Relaxed structures: In3P2Sb

In In3P2Sb, every In atom was replaced by Al or Ga. Each began in the structure of In3P2Sb, and the atoms and the lattice relaxed within its symmetry.

In3P2Sb (P3m1), relaxed in PBEsol (VASP):
{"group": "P3m1", "cell": {"a": 4.301, "c": 10.599}, "sites": [["In", "1a", 0, 0, 0.6856], ["In", "1b", "1/3", "2/3", 0], ["In", "1c", "2/3", "1/3", 0.3124], ["P", "1b", "1/3", "2/3", 0.7587], ["P", "1c", "2/3", "1/3", 0.073], ["Sb", "1a", 0, 0, 0.4203]]}

In3P2Sb (P3m1), relaxed in PBE+D3(BJ) (GPAW):
{"group": "P3m1", "cell": {"a": 4.301, "c": 10.604}, "sites": [["In", "1a", 0, 0, 0.6856], ["In", "1b", "1/3", "2/3", 0.0001], ["In", "1c", "2/3", "1/3", 0.3122], ["P", "1b", "1/3", "2/3", 0.7586], ["P", "1c", "2/3", "1/3", 0.0728], ["Sb", "1a", 0, 0, 0.4206]]}

In3P2Sb (P3m1), relaxed in PBE+D4 (CP2K):
{"group": "P3m1", "cell": {"a": 4.324, "c": 10.66}, "sites": [["In", "1a", 0, 0, 0.6861], ["In", "1b", "1/3", "2/3", 0.0001], ["In", "1c", "2/3", "1/3", 0.3118], ["P", "1b", "1/3", "2/3", 0.7588], ["P", "1c", "2/3", "1/3", 0.0726], ["Sb", "1a", 0, 0, 0.4206]]}

Al3P2Sb (P3m1), relaxed in PBE+D4 (CP2K):
{"group": "P3m1", "cell": {"a": 4.014, "c": 9.883}, "sites": [["Al", "1a", 0, 0, 0.688], ["Al", "1b", "1/3", "2/3", 0.9998], ["Al", "1c", "2/3", "1/3", 0.3103], ["P", "1b", "1/3", "2/3", 0.76], ["P", "1c", "2/3", "1/3", 0.0716], ["Sb", "1a", 0, 0, 0.4203]]}

Ga3P2Sb (P3m1), relaxed in PBE+D3(BJ) (GPAW):
{"group": "P3m1", "cell": {"a": 4.027, "c": 9.907}, "sites": [["Ga", "1a", 0, 0, 0.6857], ["Ga", "1b", "1/3", "2/3", 0.0001], ["Ga", "1c", "2/3", "1/3", 0.3124], ["P", "1b", "1/3", "2/3", 0.7592], ["P", "1c", "2/3", "1/3", 0.0734], ["Sb", "1a", 0, 0, 0.4192]]}

Ga3P2Sb (P3m1), held on the lattice of In3P2Sb, relaxed in PBEsol (VASP):
{"group": "P3m1", "cell": {"a": 4.302, "c": 10.597}, "sites": [["Ga", "1a", 0, 0, 0.6867], ["Ga", "1b", "1/3", "2/3", 0.9999], ["Ga", "1c", "2/3", "1/3", 0.3113], ["P", "1b", "1/3", "2/3", 0.7625], ["P", "1c", "2/3", "1/3", 0.0763], ["Sb", "1a", 0, 0, 0.4133]]}
